Computed properties of Ta4ReWCr2 (Pmm2)

Ta4ReWCr2 was built from Ta2WMn (Pmma) by replacing 50% of the W by Re in an ordered pattern, then replacing Mn by Cr.

How was it computed?
Structure relaxed by r2SCAN in our DFT code. Also run on that structure: the hybrid HISS+SOC (our DFT code). Relaxed separately: the hybrid HSE06 (our DFT code) and the machine-learned potential PET-OMat-S.

Computing times, on virtual CPUs of a shared AMD EPYC server
Method | k-points | One run
r2SCAN (our DFT code) | 8×11×4 | 1.7 min on 1 CPU
r2SCAN (VASP) | 8×11×4 | not given
TM (VASP) | 8×11×4 | not given
r2SCAN+rVV10 (our DFT code) | 8×11×4 | 70 s on 1 CPU
HISS+SOC (our DFT code) | 8×10×4 | 5.7 min on 16 CPUs
HSE06 (our DFT code) | 8×10×4 | 1.7 min on 6 CPUs
PET-OMat-S | n/a | under 1 s on 1 CPU
PBEsol+DMFT (w2dynamics) | 12×8×4 | not given
One run is the wall time to compute the 8-atom cell from scratch, at fixed geometry with those k-points, plus any analysis of its bands, orbitals and charges, which differs between methods. DMFT's k-points and times are for primitive cells, which can have fewer atoms, and one run covers its bands and all the iterations of its loop.

The properties listed below are for a state with no moment on Cr. HSE06 tends to make a metal's bands too wide and its moments too large, so a GGA is often nearer to measurement. HISS+SOC tends to make a metal's bands too wide and its moments too large, so a GGA is often nearer to measurement. HISS is a doubly range-separated hybrid on PBE, with exact exchange only at middle range. The density of states is a broadened average over interpolated bands, and can be 20% or more from the value at the Fermi level itself.

Where are the atoms?
data_Ta4ReWCr2
_symmetry_space_group_name_H-M 'Pmm2'
_symmetry_Int_Tables_number 25
_cell_length_a 3.151
_cell_length_b 4.48
_cell_length_c 8.85
_cell_angle_alpha 90
_cell_angle_beta 90
_cell_angle_gamma 90
loop_
_atom_site_label
_atom_site_fract_x
_atom_site_fract_y
_atom_site_fract_z
Cr1 0.5 0.5 0.1219
Cr2 0.5 0 0.8771
Ta1 0 0.5 0.8808
Ta2 0 0 0.1161
Ta3 0 0.5 0.3702
Ta4 0 0 0.6331
Re1 0.5 0.5 0.6284
W1 0.5 0 0.3723

What does the calculation predict?
Formation energy (eV/atom): r2SCAN gives −0.099, HSE06 gives 0.046, PET-OMat-S gives −0.141
Volume per atom (Å³): r2SCAN gives 15.62, HSE06 gives 15.54, PET-OMat-S gives 15.87
Bulk modulus (GPa): PET-OMat-S gives 235
Density of states within 0.4 eV of E_F (states/eV per atom): r2SCAN gives 0.73, HSE06 gives 0.57, HISS+SOC gives 0.47

It has no band gap in r2SCAN. It has none in HISS+SOC or HSE06 either. Dynamical mean-field theory (PBEsol+DMFT in w2dynamics; U = 4.5 eV and J = 0.7 eV on Cr d) describes the paramagnet at 600 K. Such results depend on U and J. The paramagnet is a Fermi liquid. It has a mass enhancement of 1.2 and no large unscreened d moment.

What is known of its stability?
At 0 K, PBEsol in our DFT code finds no imaginary vibration at the zone centre.